Ca4Tl4S4BrCl3 (R3m)

Ca4Tl4S4BrCl3 was derived from CaTlSCl (R3m) by replacing 25% of the Cl by Br in an ordered pattern.

r2SCAN+rVV10: meta-GGA DFT (VASP), gave the structure
HSE06: hybrid DFT (VASP), at the r2SCAN+rVV10 geometry
rev-vdW-DF2: plane-wave DFT (VASP), relaxed for itself

Computing times, on virtual CPUs of a shared Intel Xeon server
Method | k-points | One run
r2SCAN+rVV10 (VASP) | 4×4×4 | 4.2 min on 8 CPUs
rev-vdW-DF2 (VASP) | 4×4×4 | 2 min on 8 CPUs
MGGAC (VASP) | 4×4×4 | 4.9 min on 2 CPUs
HSE06 (VASP) | 2×2×2 | 2.3 min on 16 CPUs
One run is the wall time to compute the 16-atom cell from scratch, at fixed geometry with those k-points, plus any analysis of its bands, orbitals and charges, which differs between methods.

Spin-orbit coupling is left out of the properties listed below, though the crystal holds Tl. The formation energy's elemental references include the Br2 molecule and the S8 molecule.

The crystal is trigonal (R3m). Its primitive cell in POSCAR format:
Ca4Tl4S4BrCl3
1.0
8.1243 0 0
4.0621 -7.0358 0
-4.0621 2.3453 -7.8263
S Br Cl Ca Tl
4 1 3 4 4
Direct
0.5903 0.0892 0.7687
0.593 0.593 0.7791
0.0892 0.0892 0.7687
0.0892 0.5903 0.7687
0.7859 0.7859 0.3577
0.7917 0.2948 0.3813
0.2948 0.7917 0.3813
0.2948 0.2948 0.3813
0.6914 0.1983 0.5811
0.6914 0.6914 0.5811
0.1917 0.1917 0.5751
0.1983 0.6914 0.5811
0.0022 0.0022 0.0066
0.0108 0.4998 0.0103
0.4998 0.0108 0.0103
0.4998 0.4998 0.0103

Property | r2SCAN+rVV10 | HSE06 | rev-vdW-DF2
Band gap (eV) | 2.78 | 3.23 | 2.45
Formation energy (eV/atom) | −1.821 | n/a | −1.700
Volume per atom (Å³) | 27.96 | n/a | 28.12
Harmonic-mean electron mass (m_e) | 1.137 | n/a | 1.239
Harmonic-mean hole mass (m_e) | 0.67 | n/a | 0.64

In r2SCAN+rVV10 the gap is direct in this ordered cell; the conduction edge is mainly Tl p and S p.